Relaxed structures: Fe2TeO6

In Fe2TeO6, the spins of the Fe atoms were started parallel, alternating in sign from one plane of Fe to the next, or absent. The atoms, the lattice and the sizes of the moments relaxed in each state.

Fe2TeO6 (P42/mnm), spins ferromagnetic, relaxed in PBEsol:
{"group": "P4_2/mnm", "cell": {"a": 4.429, "c": 8.976}, "sites": [["Fe", "4e", 0, 0, 0.1682], ["O", "4f", 0.1823, 0.1823, 0], ["O", "8j", 0.1998, 0.1998, 0.3259], ["Te", "2b", 0, 0, 0.5]]}

Fe2TeO6 (P42/mnm), spins alternating (100) planes, relaxed in PBEsol:
{"group": "P4_2/mnm", "cell": {"a": 4.582, "c": 9.065}, "sites": [["Fe", "4e", 0, 0, 0.1666], ["O", "4g", 0.2004, 0.7996, 0], ["O", "8j", 0.1957, 0.8043, 0.3348], ["Te", "2b", 0, 0, 0.5]]}

Fe2TeO6 (P42/mnm), no spin, relaxed in PBEsol:
{"group": "P4_2/mnm", "cell": {"a": 4.41, "c": 8.932}, "sites": [["Fe", "4e", 0, 0, 0.168], ["O", "4f", 0.1826, 0.1826, 0], ["O", "8j", 0.199, 0.199, 0.3259], ["Te", "2b", 0, 0, 0.5]]}
